Relaxed structures: Hf3ZrO8

In Hf3ZrO8, one Hf atom in 6 (site 1 of 2) was replaced by Si, Ti or Bi. All runs used one cell of 24 atoms, in which the atoms and the lattice relaxed.

Si substituting for Hf (site 1 of 2) in Hf3ZrO8 (I-42m), 1 in 6, relaxed in PBEsol (VASP):
24
Lattice="2.4787 -2.472 -5.1734 2.4787 -2.472 5.1734 -5.0507 -5.0372 0" pbc="T T T"
Zr -2.569 -7.5 -5.165
Hf -0.017 -4.968 -5.134
O -1.546 -5.988 -4.343
O 1.401 -3.919 -4.044
Hf -0.023 -2.495 -2.58
Hf 2.455 -4.967 -2.459
O -1.079 -6.436 -1.807
O 1.112 -3.636 -1.453
O -3.581 -6.077 -1.017
O 1.435 -6.015 -0.952
O -1.517 -3.951 -1.017
O 3.476 -3.919 -0.952
Zr -0.05 -5 0.008
Hf 2.449 -2.495 0.04
O -1.072 -6.512 0.83
O 1.031 -3.544 1.129
O 1.269 -6.154 1.573
O 3.642 -3.781 1.573
O -3.583 -6.042 1.655
O -1.514 -3.986 1.655
Hf -0.07 -7.486 2.504
Si -2.549 -5.014 2.525
O -1.539 -6.064 3.366
O 1.32 -3.827 3.721

Ti substituting for Hf (site 1 of 2) in Hf3ZrO8 (I-42m), 1 in 6, relaxed in PBEsol (VASP):
24
Lattice="2.4832 -2.479 -5.1585 2.4832 -2.479 5.1585 -5.0853 -5.0767 0" pbc="T T T"
Hf -0.042 -4.998 -5.127
O -1.441 -6.159 -4.209
O 1.314 -3.852 -4.074
Hf 2.453 -4.988 -2.508
O -1.178 -6.399 -1.669
O 1.12 -3.67 -1.495
O -3.654 -6.162 -1.022
O 1.38 -6.09 -0.986
O -1.49 -3.932 -1.022
O 3.527 -3.885 -0.986
Zr -0.121 -10.028 -0.003
Zr -0.057 -5.024 -0.003
Hf 2.465 -2.498 0.031
O -1.221 -6.414 0.949
O 1.11 -3.645 1.085
O -3.757 -6.239 1.604
O 1.225 -6.224 1.557
O -1.388 -3.855 1.604
O 3.682 -3.751 1.557
Ti -2.572 -5.047 2.481
Hf 2.453 -4.988 2.532
Hf -0.089 -7.526 2.553
O -1.483 -6.174 3.489
O 1.304 -3.827 3.663

Bi substituting for Hf (site 1 of 2) in Hf3ZrO8 (I-42m), 1 in 6, spin-polarized, relaxed in PBEsol (VASP):
24
Lattice="2.5436 -2.5437 -5.214 2.5436 -2.5437 5.214 -5.0869 -5.087 0" pbc="T T T"
Zr 2.526 -2.565 -5.209
O -1.312 -6.291 -4.205
O 1.223 -3.79 -4.17
Bi 0 -7.631 -2.59
Hf 2.544 -5.087 -2.559
Hf 0 -2.544 -2.602
O 1.278 -3.821 -1.584
O -1.355 -6.289 -1.503
O 1.334 -6.319 -1.017
O 3.754 -3.855 -1.017
O -1.211 -3.747 -1.034
O 1.211 -1.34 -1.034
Zr 0.018 -5.066 0.005
Hf -2.512 -2.541 -0.007
Hf 2.512 -2.546 -0.007
O -1.231 -6.427 1.009
O 1.321 -3.841 1.044
O -1.213 -3.751 1.496
O 1.213 -1.336 1.496
O 1.263 -6.344 1.592
O 3.825 -3.831 1.592
Hf 0 -7.631 2.532
O 1.266 -3.81 3.63
O -1.188 -6.429 3.711
